Computed properties of Ti3Se4Te2 (P-6m2)

Ti3Se4Te2 was modelled from Mo3Se4Te2 (P-6m2) by replacing Mo by Ti.

Method
Structure relaxed by r2SCAN+D3(BJ) in the program VASP. Also run on that structure: the hybrid HSE06+D3(BJ) (VASP). Relaxed separately: rev-vdW-DF2 (VASP).

Computing times, on virtual CPUs of a shared Intel Xeon server
Method | k-points | One run
r2SCAN+D3(BJ) (VASP) | 11×11×2 | not given
r2SCAN+D3(BJ) (GPAW) | 11×11×2 | 2.2 min on 8 CPUs
rev-vdW-DF2 (VASP) | 11×11×2 | not given
mTASK (VASP) | 11×11×2 | not given
HSE06+D3(BJ) (VASP) | 10×10×2 | not given
HSEsol (VASP) | 6×6×1 | not given
One run is the wall time to compute the 9-atom cell from scratch, at fixed geometry with those k-points, plus any analysis of its bands, orbitals and charges, which differs between methods. HSE06+D3(BJ) (VASP) takes its exact exchange from every second k-point along each axis.

A machine-learned potential finds that this structure, once disturbed, distorts and gains at least 12 meV per atom. HSE06+D3(BJ) tends to make a metal's bands too wide and its moments too large, so a GGA is often nearer to measurement. The density of states is a broadened average over interpolated bands, and can be 20% or more from the value at the Fermi level itself.

Structure
data_Ti3Se4Te2
_symmetry_space_group_name_H-M 'P-6m2'
_symmetry_Int_Tables_number 187
_cell_length_a 3.556
_cell_length_b 3.556
_cell_length_c 20.126
_cell_angle_alpha 90
_cell_angle_beta 90
_cell_angle_gamma 120
loop_
_atom_site_label
_atom_site_fract_x
_atom_site_fract_y
_atom_site_fract_z
Se1 0.6667 0.3333 0.2534
Se2 0.6667 0.3333 0.4104
Ti1 0.6667 0.3333 0
Ti2 0 0 0.3324
Te1 0 0 0.0907

Properties
Formation energy (eV/atom): r2SCAN+D3(BJ) gives −0.984, rev-vdW-DF2 gives −0.859
Volume per atom (Å³): r2SCAN+D3(BJ) gives 24.49, rev-vdW-DF2 gives 24.01
Density of states at E_F (states/eV per atom): r2SCAN+D3(BJ) gives 0.51, HSE06+D3(BJ) gives 0.17, rev-vdW-DF2 gives 0.66

It has no band gap in r2SCAN+D3(BJ), and the states at the Fermi level are mainly Ti d. It has none in HSE06+D3(BJ) either.